Relaxed structures: SnGe8Si3

In SnGe8Si3, every Sn atom was replaced by C or Pb. Each began in the structure of SnGe8Si3, and the atoms and the lattice relaxed within its symmetry.

SnGe8Si3 (P3m1), relaxed in BEEF-vdW (VASP):
{"group": "P3m1", "cell": {"a": 4.073, "c": 20.201}, "sites": [["Ge", "1b", "1/3", "2/3", 0.3202], ["Ge", "1b", "1/3", "2/3", 0.6473], ["Ge", "1b", "1/3", "2/3", 0.8496], ["Ge", "1b", "1/3", "2/3", 0.9741], ["Ge", "1c", "2/3", "1/3", 0.0165], ["Ge", "1c", "2/3", "1/3", 0.3621], ["Ge", "1c", "2/3", "1/3", 0.4872], ["Ge", "1c", "2/3", "1/3", 0.8074], ["Si", "1b", "1/3", "2/3", 0.5257], ["Si", "1c", "2/3", "1/3", 0.1371], ["Si", "1c", "2/3", "1/3", 0.6862], ["Sn", "1b", "1/3", "2/3", 0.1866]]}

SnGe8Si3 (P3m1), relaxed in LDA (GPAW):
{"group": "P3m1", "cell": {"a": 3.973, "c": 19.703}, "sites": [["Ge", "1b", "1/3", "2/3", 0.3202], ["Ge", "1b", "1/3", "2/3", 0.6472], ["Ge", "1b", "1/3", "2/3", 0.85], ["Ge", "1b", "1/3", "2/3", 0.9741], ["Ge", "1c", "2/3", "1/3", 0.0161], ["Ge", "1c", "2/3", "1/3", 0.3617], ["Ge", "1c", "2/3", "1/3", 0.4863], ["Ge", "1c", "2/3", "1/3", 0.8081], ["Si", "1b", "1/3", "2/3", 0.5251], ["Si", "1c", "2/3", "1/3", 0.1372], ["Si", "1c", "2/3", "1/3", 0.6862], ["Sn", "1b", "1/3", "2/3", 0.1877]]}

SnGe8Si3 (P3m1), relaxed in HSEsol (our DFT code):
{"group": "P3m1", "cell": {"a": 3.978, "c": 19.733}, "sites": [["Ge", "1b", "1/3", "2/3", 0.32], ["Ge", "1b", "1/3", "2/3", 0.6472], ["Ge", "1b", "1/3", "2/3", 0.8503], ["Ge", "1b", "1/3", "2/3", 0.9744], ["Ge", "1c", "2/3", "1/3", 0.0161], ["Ge", "1c", "2/3", "1/3", 0.3615], ["Ge", "1c", "2/3", "1/3", 0.4861], ["Ge", "1c", "2/3", "1/3", 0.8084], ["Si", "1b", "1/3", "2/3", 0.5251], ["Si", "1c", "2/3", "1/3", 0.1373], ["Si", "1c", "2/3", "1/3", 0.6866], ["Sn", "1b", "1/3", "2/3", 0.1872]]}

SnGe8Si3 (P3m1), relaxed in HSE06 (our DFT code):
{"group": "P3m1", "cell": {"a": 4.011, "c": 19.887}, "sites": [["Ge", "1b", "1/3", "2/3", 0.3199], ["Ge", "1b", "1/3", "2/3", 0.6472], ["Ge", "1b", "1/3", "2/3", 0.8502], ["Ge", "1b", "1/3", "2/3", 0.9744], ["Ge", "1c", "2/3", "1/3", 0.0162], ["Ge", "1c", "2/3", "1/3", 0.3616], ["Ge", "1c", "2/3", "1/3", 0.4862], ["Ge", "1c", "2/3", "1/3", 0.8082], ["Si", "1b", "1/3", "2/3", 0.5252], ["Si", "1c", "2/3", "1/3", 0.1374], ["Si", "1c", "2/3", "1/3", 0.6865], ["Sn", "1b", "1/3", "2/3", 0.1869]]}

SnGe8Si3 (P3m1), relaxed in optB88-vdW (CP2K):
{"group": "P3m1", "cell": {"a": 4.078, "c": 20.223}, "sites": [["Ge", "1b", "1/3", "2/3", 0.32], ["Ge", "1b", "1/3", "2/3", 0.6473], ["Ge", "1b", "1/3", "2/3", 0.8497], ["Ge", "1b", "1/3", "2/3", 0.9743], ["Ge", "1c", "2/3", "1/3", 0.0166], ["Ge", "1c", "2/3", "1/3", 0.3619], ["Ge", "1c", "2/3", "1/3", 0.487], ["Ge", "1c", "2/3", "1/3", 0.8076], ["Si", "1b", "1/3", "2/3", 0.5257], ["Si", "1c", "2/3", "1/3", 0.1374], ["Si", "1c", "2/3", "1/3", 0.6863], ["Sn", "1b", "1/3", "2/3", 0.1863]]}

CGe8Si3 (P3m1), unstable to distortion according to a learned potential, relaxed in LDA (GPAW):
{"group": "P3m1", "cell": {"a": 3.798, "c": 18.938}, "sites": [["C", "1b", "1/3", "2/3", 0.1878], ["Ge", "1b", "1/3", "2/3", 0.2935], ["Ge", "1b", "1/3", "2/3", 0.6418], ["Ge", "1b", "1/3", "2/3", 0.8606], ["Ge", "1b", "1/3", "2/3", 0.9886], ["Ge", "1c", "2/3", "1/3", 0.0366], ["Ge", "1c", "2/3", "1/3", 0.3431], ["Ge", "1c", "2/3", "1/3", 0.4711], ["Ge", "1c", "2/3", "1/3", 0.8123], ["Si", "1b", "1/3", "2/3", 0.5156], ["Si", "1c", "2/3", "1/3", 0.1627], ["Si", "1c", "2/3", "1/3", 0.6865]]}

CGe8Si3 (P3m1), unstable to distortion according to a learned potential, relaxed in HSEsol (our DFT code):
{"group": "P3m1", "cell": {"a": 3.802, "c": 18.937}, "sites": [["C", "1b", "1/3", "2/3", 0.1887], ["Ge", "1b", "1/3", "2/3", 0.2947], ["Ge", "1b", "1/3", "2/3", 0.6421], ["Ge", "1b", "1/3", "2/3", 0.8599], ["Ge", "1b", "1/3", "2/3", 0.9881], ["Ge", "1c", "2/3", "1/3", 0.0354], ["Ge", "1c", "2/3", "1/3", 0.3435], ["Ge", "1c", "2/3", "1/3", 0.4717], ["Ge", "1c", "2/3", "1/3", 0.8124], ["Si", "1b", "1/3", "2/3", 0.5158], ["Si", "1c", "2/3", "1/3", 0.1613], ["Si", "1c", "2/3", "1/3", 0.6864]]}

CGe8Si3 (P3m1), unstable to distortion according to a learned potential, relaxed in HSE06 (our DFT code):
{"group": "P3m1", "cell": {"a": 3.833, "c": 19.068}, "sites": [["C", "1b", "1/3", "2/3", 0.1888], ["Ge", "1b", "1/3", "2/3", 0.2947], ["Ge", "1b", "1/3", "2/3", 0.6421], ["Ge", "1b", "1/3", "2/3", 0.8597], ["Ge", "1b", "1/3", "2/3", 0.9882], ["Ge", "1c", "2/3", "1/3", 0.0354], ["Ge", "1c", "2/3", "1/3", 0.3435], ["Ge", "1c", "2/3", "1/3", 0.472], ["Ge", "1c", "2/3", "1/3", 0.8122], ["Si", "1b", "1/3", "2/3", 0.5158], ["Si", "1c", "2/3", "1/3", 0.1613], ["Si", "1c", "2/3", "1/3", 0.6863]]}

PbGe8Si3 (P3m1), relaxed in BEEF-vdW (VASP):
{"group": "P3m1", "cell": {"a": 4.089, "c": 20.407}, "sites": [["Ge", "1b", "1/3", "2/3", 0.3245], ["Ge", "1b", "1/3", "2/3", 0.648], ["Ge", "1b", "1/3", "2/3", 0.8478], ["Ge", "1b", "1/3", "2/3", 0.9713], ["Ge", "1c", "2/3", "1/3", 0.013], ["Ge", "1c", "2/3", "1/3", 0.3655], ["Ge", "1c", "2/3", "1/3", 0.4898], ["Ge", "1c", "2/3", "1/3", 0.8064], ["Pb", "1b", "1/3", "2/3", 0.1879], ["Si", "1b", "1/3", "2/3", 0.5277], ["Si", "1c", "2/3", "1/3", 0.1318], ["Si", "1c", "2/3", "1/3", 0.6862]]}

PbGe8Si3 (P3m1), relaxed in LDA (GPAW):
{"group": "P3m1", "cell": {"a": 3.986, "c": 19.852}, "sites": [["Ge", "1b", "1/3", "2/3", 0.324], ["Ge", "1b", "1/3", "2/3", 0.6477], ["Ge", "1b", "1/3", "2/3", 0.8484], ["Ge", "1b", "1/3", "2/3", 0.9717], ["Ge", "1c", "2/3", "1/3", 0.0132], ["Ge", "1c", "2/3", "1/3", 0.3646], ["Ge", "1c", "2/3", "1/3", 0.4885], ["Ge", "1c", "2/3", "1/3", 0.8072], ["Pb", "1b", "1/3", "2/3", 0.1892], ["Si", "1b", "1/3", "2/3", 0.5265], ["Si", "1c", "2/3", "1/3", 0.133], ["Si", "1c", "2/3", "1/3", 0.6861]]}

PbGe8Si3 (P3m1), relaxed in HSEsol (our DFT code):
{"group": "P3m1", "cell": {"a": 3.994, "c": 19.834}, "sites": [["Ge", "1b", "1/3", "2/3", 0.323], ["Ge", "1b", "1/3", "2/3", 0.6477], ["Ge", "1b", "1/3", "2/3", 0.8489], ["Ge", "1b", "1/3", "2/3", 0.9725], ["Ge", "1c", "2/3", "1/3", 0.0138], ["Ge", "1c", "2/3", "1/3", 0.3637], ["Ge", "1c", "2/3", "1/3", 0.4879], ["Ge", "1c", "2/3", "1/3", 0.8076], ["Pb", "1b", "1/3", "2/3", 0.1881], ["Si", "1b", "1/3", "2/3", 0.5262], ["Si", "1c", "2/3", "1/3", 0.1341], ["Si", "1c", "2/3", "1/3", 0.6863]]}

PbGe8Si3 (P3m1), relaxed in HSE06 (our DFT code):
{"group": "P3m1", "cell": {"a": 4.029, "c": 19.991}, "sites": [["Ge", "1b", "1/3", "2/3", 0.323], ["Ge", "1b", "1/3", "2/3", 0.6477], ["Ge", "1b", "1/3", "2/3", 0.8489], ["Ge", "1b", "1/3", "2/3", 0.9726], ["Ge", "1c", "2/3", "1/3", 0.0139], ["Ge", "1c", "2/3", "1/3", 0.3638], ["Ge", "1c", "2/3", "1/3", 0.4881], ["Ge", "1c", "2/3", "1/3", 0.8075], ["Pb", "1b", "1/3", "2/3", 0.1877], ["Si", "1b", "1/3", "2/3", 0.5263], ["Si", "1c", "2/3", "1/3", 0.1341], ["Si", "1c", "2/3", "1/3", 0.6864]]}

PbGe8Si3 (P3m1), relaxed in optB88-vdW (CP2K):
{"group": "P3m1", "cell": {"a": 4.093, "c": 20.383}, "sites": [["Ge", "1b", "1/3", "2/3", 0.3233], ["Ge", "1b", "1/3", "2/3", 0.6478], ["Ge", "1b", "1/3", "2/3", 0.8484], ["Ge", "1b", "1/3", "2/3", 0.9721], ["Ge", "1c", "2/3", "1/3", 0.014], ["Ge", "1c", "2/3", "1/3", 0.3645], ["Ge", "1c", "2/3", "1/3", 0.489], ["Ge", "1c", "2/3", "1/3", 0.8068], ["Pb", "1b", "1/3", "2/3", 0.1873], ["Si", "1b", "1/3", "2/3", 0.5271], ["Si", "1c", "2/3", "1/3", 0.1333], ["Si", "1c", "2/3", "1/3", 0.6863]]}
